Relaxed structures: Nb4FeP

In Nb4FeP, one Nb atom in 16 was replaced by Zr, Mo or Ta. All runs used one cell of 24 atoms, in which the atoms and the lattice relaxed.

Nb4FeP (P4/mcc), relaxed in r2SCAN:
{"group": "P4/mcc", "cell": {"a": 6.081, "c": 5.102}, "sites": [["Fe", "2a", 0, 0, 0.25], ["Nb", "8m", 0.1575, 0.332, 0], ["P", "2c", 0.5, 0.5, 0.25]]}

Nb4FeP (P4/mcc), relaxed in PBEsol:
{"group": "P4/mcc", "cell": {"a": 6.041, "c": 5.045}, "sites": [["Fe", "2a", 0, 0, 0.25], ["Nb", "8m", 0.1584, 0.3334, 0], ["P", "2c", 0.5, 0.5, 0.25]]}

Nb4FeP (P4/mcc), relaxed in HSE06:
{"group": "P4/mcc", "cell": {"a": 6.039, "c": 5.114}, "sites": [["Fe", "2a", 0, 0, 0.25], ["Nb", "8m", 0.1577, 0.329, 0], ["P", "2c", 0.5, 0.5, 0.25]]}

Zr substituting for Nb in Nb4FeP (P4/mcc), 1 in 16, relaxed in r2SCAN:
24
Lattice="6.101 0.0111 5.1307 0.0111 6.0882 5.1307 -6.101 -0.0111 5.1307" pbc="T T T"
Nb 2.026 0.951 2.581
Nb -0.958 2.009 2.586
Fe 0.022 0.023 3.854
Nb -2.044 0.968 5.131
Nb 4.079 0.956 5.131
Nb 0.968 2.034 5.131
Nb -0.955 4.081 5.131
Fe 0.022 0.023 6.408
P 3.062 3.038 6.415
P -3.019 3.063 6.445
Fe -0.003 6.026 6.425
Nb 2.026 0.951 7.68
Nb -0.958 2.009 7.675
Nb 0.971 4.058 7.692
Nb -2.019 5.133 7.712
P 3.082 3.074 8.947
P -3.039 3.027 8.977
Zr 0.942 2.05 10.261
Nb -0.998 4.109 10.261
Nb -4.065 5.113 10.261
Nb 2.045 5.145 10.261
Nb 0.971 4.058 12.831
Nb -2.019 5.133 12.81
Fe -0.003 6.026 14.097

Zr substituting for Nb in Nb4FeP (P4/mcc), 1 in 16, relaxed in PBEsol:
24
Lattice="6.0601 0.0112 5.0722 0.0112 6.0467 5.0722 -6.0601 -0.0112 5.0722" pbc="T T T"
Nb 2.021 0.953 2.552
Nb -0.957 2.003 2.556
Fe 0.018 0.015 3.809
Nb -2.031 0.964 5.072
Nb 4.038 0.957 5.072
Nb 0.97 2.029 5.072
Nb -0.954 4.041 5.072
Fe 0.018 0.015 6.336
P 3.043 3.02 6.343
P -3.001 3.037 6.365
Fe -0.001 5.994 6.351
Nb 2.021 0.953 7.593
Nb -0.957 2.003 7.589
Nb 0.97 4.025 7.601
Nb -2.015 5.093 7.62
P -3.017 3.009 8.874
P 3.059 3.048 8.852
Zr 0.937 2.042 10.144
Nb -0.992 4.073 10.144
Nb -4.031 5.072 10.144
Nb 2.041 5.103 10.144
Nb 0.97 4.025 12.688
Nb -2.015 5.093 12.669
Fe -0.001 5.994 13.938

Zr substituting for Nb in Nb4FeP (P4/mcc), 1 in 16, relaxed in HSE06:
24
Lattice="6.0586 0.0095 5.1452 0.0095 6.0454 5.1452 -6.0586 -0.0095 5.1452" pbc="T T T"
Nb 1.989 0.937 2.588
Nb -0.956 1.978 2.596
Fe 0.034 0.04 3.862
Nb 4.065 0.945 5.145
Nb -2.037 0.966 5.145
Nb 0.953 1.997 5.145
Nb -0.943 4.088 5.145
Fe 0.034 0.04 6.428
P 3.038 3.011 6.43
Fe -0.013 5.978 6.442
P -2.993 3.049 6.462
Nb 1.989 0.937 7.702
Nb -0.956 1.978 7.695
Nb 0.972 4.037 7.715
Nb -1.983 5.097 7.741
P -3.02 3.001 9.006
P 3.065 3.058 8.974
Zr 0.938 2.024 10.29
Nb -0.998 4.092 10.29
Nb -4.044 5.072 10.29
Nb 2.002 5.108 10.29
Nb -1.983 5.097 12.84
Nb 0.972 4.037 12.866
Fe -0.013 5.978 14.139

Mo substituting for Nb in Nb4FeP (P4/mcc), 1 in 16, relaxed in r2SCAN:
24
Lattice="6.0703 -0.0011 5.0814 -0.0011 6.0725 5.0814 -6.0703 0.0011 5.0814" pbc="T T T"
Fe 0.013 0.036 1.263
Nb 2.008 0.969 2.527
Nb -0.963 2.024 2.534
Nb -1.998 0.947 5.081
Nb 4.047 0.956 5.081
Nb 0.952 2.01 5.081
Nb -0.967 4.048 5.081
P -3.061 3.023 6.331
P 3.035 3.042 6.347
Nb 2.008 0.969 7.636
Nb -0.963 2.024 7.629
Nb 0.953 4.066 7.609
Nb -2.009 5.114 7.617
Fe 0.013 0.036 8.9
P -3.035 3.043 8.897
P 3.009 3.022 8.913
Fe -0.014 6.056 8.89
Mo 0.98 2.006 10.163
Nb -0.913 4.014 10.163
Nb -4.049 5.122 10.163
Nb 2.01 5.107 10.163
Fe -0.014 6.056 11.436
Nb 0.953 4.066 12.717
Nb -2.009 5.114 12.708

Mo substituting for Nb in Nb4FeP (P4/mcc), 1 in 16, relaxed in PBEsol:
24
Lattice="6.029 -0.0018 5.0284 -0.0018 6.0324 5.0284 -6.029 0.0018 5.0284" pbc="T T T"
Fe 0.013 0.033 1.249
Nb 2.003 0.965 2.503
Nb -0.961 2.018 2.507
Nb -1.997 0.95 5.028
Nb 4.013 0.956 5.028
Nb 0.952 2.007 5.028
Nb -0.965 4.014 5.028
P -3.037 3.006 6.27
P 3.012 3.021 6.282
Nb 0.95 4.028 7.534
Nb -2.005 5.075 7.539
Nb 2.003 0.965 7.554
Nb -0.961 2.018 7.55
Fe 0.013 0.033 8.808
P -3.017 3.023 8.803
P 2.992 3.004 8.816
Fe -0.014 6.019 8.798
Mo 0.982 2.001 10.057
Nb -0.92 3.976 10.057
Nb -4.014 5.084 10.057
Nb 2.003 5.069 10.057
Fe -0.014 6.019 11.315
Nb 0.95 4.028 12.579
Nb -2.005 5.075 12.574

Mo substituting for Nb in Nb4FeP (P4/mcc), 1 in 16, relaxed in HSE06:
24
Lattice="6.0286 -0.0002 5.0913 -0.0002 6.0312 5.0913 -6.0286 0.0002 5.0913" pbc="T T T"
Fe 0.011 0.022 1.271
Nb 1.976 0.968 2.523
Nb -0.959 1.996 2.539
Nb -1.957 0.941 5.091
Nb 4.039 0.953 5.091
Nb 0.946 1.977 5.091
Nb -0.961 4.035 5.091
P -3.04 3.002 6.343
P 3.014 3.02 6.361
Nb -0.959 1.996 7.644
Nb 0.945 4.058 7.617
Nb -1.978 5.08 7.63
Nb 1.976 0.968 7.66
Fe 0.011 0.022 8.912
P -3.015 3.021 8.913
P 2.988 3.002 8.931
Fe -0.014 6.015 8.909
Mo 0.981 1.986 10.183
Nb -0.905 4.003 10.183
Nb -4.033 5.083 10.183
Nb 1.979 5.073 10.183
Fe -0.014 6.015 11.456
Nb 0.945 4.058 12.748
Nb -1.978 5.08 12.736

Ta substituting for Nb in Nb4FeP (P4/mcc), 1 in 16, relaxed in r2SCAN:
24
Lattice="6.0806 -0.006 5.0993 -0.006 6.0828 5.0993 -6.0806 0.006 5.0993" pbc="T T T"
Fe 0.002 0 1.275
Nb -0.955 2.022 2.542
Nb 2.018 0.955 2.555
Fe -0.001 0.001 3.825
Nb -2.022 0.963 5.099
Nb 4.07 0.958 5.099
Nb 0.955 2.02 5.099
Nb -0.96 4.064 5.099
Fe -0.001 0.001 6.374
P -3.043 3.039 6.375
P 3.036 3.042 6.373
Nb 2.018 0.955 7.644
Nb -2.024 5.128 7.646
Nb -0.955 2.022 7.656
Nb 0.956 4.06 7.659
Fe 0.002 0 8.924
P -3.045 3.048 8.925
P 3.038 3.033 8.923
Ta 0.95 2.006 10.199
Nb -0.968 4.071 10.199
Nb -4.072 5.133 10.199
Nb 2.01 5.119 10.199
Nb 0.956 4.06 12.738
Nb -2.024 5.128 12.751

Ta substituting for Nb in Nb4FeP (P4/mcc), 1 in 16, relaxed in PBEsol:
24
Lattice="6.0403 -0.0015 5.0442 -0.0015 6.0424 5.0442 -6.0403 0.0015 5.0442" pbc="T T T"
Nb 2.016 0.956 2.527
Nb -0.952 2.015 2.516
Fe 0 0.002 3.784
Nb -2.016 0.959 5.044
Nb 4.035 0.96 5.044
Nb 0.957 2.016 5.044
Nb -0.958 4.027 5.044
Fe 0 0.002 6.305
P -3.019 3.018 6.307
P 3.018 3.023 6.305
Fe -0.001 6.04 6.306
Nb 2.016 0.956 7.562
Nb -0.952 2.015 7.573
Nb 0.957 4.027 7.575
Nb -2.017 5.086 7.564
P -3.022 3.025 8.828
P 3.021 3.017 8.826
Ta 0.95 2.003 10.088
Nb -0.965 4.037 10.088
Nb -4.032 5.09 10.088
Nb 2.009 5.082 10.088
Nb 0.957 4.027 12.602
Nb -2.017 5.086 12.613
Fe -0.001 6.04 13.871

Ta substituting for Nb in Nb4FeP (P4/mcc), 1 in 16, relaxed in HSE06:
24
Lattice="6.0392 -0.0009 5.1143 -0.0009 6.0412 5.1143 -6.0392 0.0009 5.1143" pbc="T T T"
Fe 0.003 0.001 1.278
Nb 1.988 0.95 2.564
Nb -0.947 1.989 2.552
Fe -0.002 0 3.836
Nb -1.989 0.955 5.114
Nb 4.057 0.956 5.114
Nb 0.954 1.992 5.114
Nb -0.953 4.051 5.114
Fe -0.002 0 6.393
P -3.018 3.017 6.396
P 3.019 3.024 6.392
Nb 1.988 0.95 7.664
Nb -0.947 1.989 7.677
Nb 0.953 4.05 7.682
Nb -1.988 5.09 7.669
P 3.022 3.016 8.946
Fe 0.003 0.001 8.951
P -3.021 3.025 8.951
Ta 0.941 1.977 10.229
Nb -0.96 4.062 10.229
Nb -4.061 5.094 10.229
Nb 1.986 5.086 10.229
Nb 0.953 4.05 12.775
Nb -1.988 5.09 12.788
